Relaxed structures: Sr2Pt4NiGa3

One point defect at a time was put into Sr2Pt4NiGa3: Ga vacancy (5-fold site); Ni interstitial. The perfect cell has 30 atoms. Its lattice was held, and the atoms relaxed.

Sr2Pt4NiGa3 (P-4m2), relaxed in PBEsol:
{"group": "P-4m2", "cell": {"a": 4.164, "c": 10.72}, "sites": [["Ga", "1b", 0.5, 0.5, 0], ["Ga", "2g", 0, 0.5, 0.3654], ["Ni", "1a", 0, 0, 0], ["Pt", "1c", 0.5, 0.5, 0.5], ["Pt", "1d", 0, 0, 0.5], ["Pt", "2g", 0, 0.5, 0.1336], ["Sr", "2g", 0, 0.5, 0.7582]]}

Sr2Pt4NiGa3 (P-4m2), relaxed in r2SCAN:
{"group": "P-4m2", "cell": {"a": 4.209, "c": 10.705}, "sites": [["Ga", "1b", 0.5, 0.5, 0], ["Ga", "2g", 0, 0.5, 0.3666], ["Ni", "1a", 0, 0, 0], ["Pt", "1c", 0.5, 0.5, 0.5], ["Pt", "1d", 0, 0, 0.5], ["Pt", "2g", 0, 0.5, 0.133], ["Sr", "2g", 0, 0.5, 0.7581]]}

A neutral Ga vacancy (5-fold site) in Sr2Pt4NiGa3 (P-4m2), 30-atom cell, relaxed in PBEsol:
29
Lattice="4.164 4.164 0 -8.3281 4.164 0 0 0 10.7202" pbc="T T T"
Ga -2.394 2.138 0.037
Ni -0.087 4.479 0.021
Ga -5.934 6.19 0.037
Ni -4.077 8.014 0.021
Pt 2.082 4.164 1.38
Pt -6.197 4.128 1.485
Pt -2.131 4.2 1.485
Sr 0 2.082 2.428
Sr -4.141 6.244 2.735
Sr -0.023 6.248 2.735
Ga 2.082 4.164 3.875
Ga -2.06 4.129 3.965
Ga -6.269 4.199 3.965
Pt -1.944 2.047 5.35
Pt 1.944 2.117 5.35
Pt -4.164 4.164 5.342
Pt -2.082 6.246 5.344
Pt -0.031 0.144 5.353
Pt 0.031 4.02 5.353
Ga 0.064 6.19 6.635
Ga -4.228 6.302 6.635
Sr -1.913 4.017 8.029
Sr -6.415 4.311 8.029
Sr 2.082 4.164 8.213
Pt -4.256 2.191 9.072
Pt -4.073 6.137 9.072
Pt 0 2.082 9.969
Ni -4.164 4.164 10.684
Ga -2.082 6.246 10.687

A neutral Ga vacancy (5-fold site) in Sr2Pt4NiGa3 (P-4m2), 30-atom cell, relaxed in r2SCAN:
29
Lattice="4.2091 4.2091 0 -8.4182 4.2091 0 0 0 10.7048" pbc="T T T"
Ga -2.406 2.152 0.037
Ni -0.082 4.516 0.021
Ga -6.013 6.267 0.037
Ni -4.127 8.111 0.021
Pt 2.105 4.209 1.385
Pt -6.261 4.175 1.474
Pt -2.157 4.243 1.474
Sr 0 2.105 2.436
Sr -4.185 6.312 2.732
Sr -0.024 6.315 2.732
Ga 2.105 4.209 3.886
Ga -6.335 4.242 3.973
Ga -2.084 4.176 3.973
Pt -0.032 0.146 5.339
Pt -1.964 2.068 5.337
Pt 1.964 2.141 5.337
Pt 0.032 4.063 5.339
Pt -4.209 4.209 5.337
Pt -2.105 6.314 5.34
Ga 0.065 6.256 6.613
Ga -4.274 6.372 6.613
Sr -1.945 4.069 8.018
Sr -6.473 4.349 8.018
Sr 2.105 4.209 8.186
Pt -4.291 2.199 9.068
Pt -4.127 6.219 9.068
Pt 0 2.105 9.953
Ni -4.209 4.209 10.658
Ga -2.105 6.314 10.669

A neutral Ni interstitial in Sr2Pt4NiGa3 (P-4m2), 30-atom cell, relaxed in PBEsol:
31
Lattice="4.164 4.164 0 -8.3281 4.164 0 0 0 10.7202" pbc="T T T"
Ga -2.136 6.171 0.044
Ni -4.162 4.007 0.054
Ni -0.123 1.824 0.761
Pt -1.905 3.98 1.322
Pt -6.419 4.23 1.299
Pt 2.234 4.23 1.613
Sr -4.174 6.171 2.505
Sr 0.017 6.193 2.511
Sr 0.096 2.138 3.152
Ga -6.204 4.063 3.788
Ga -2.119 4.164 3.806
Ga 2.151 4.172 4.069
Pt -4.168 4.108 5.278
Pt -2.081 6.191 5.288
Pt -2.161 2.135 5.373
Pt -0.047 4.22 5.359
Pt -6.139 6.131 5.35
Pt -4.054 8.18 5.373
Ga 0.016 2.03 6.629
Ga -4.096 6.088 6.825
Ga -0.087 6.279 6.824
Sr 2.09 4.1 7.942
Sr -2.035 4.05 8.141
Sr -6.346 4.107 8.178
Pt -0.007 2.027 9.06
Pt -4.183 5.989 9.259
Pt -0.108 6.188 9.258
Ni -4.321 8.059 10.52
Ga -2.249 1.903 10.589
Ga 2.094 2.273 10.697
Ni 0.248 4.093 10.656
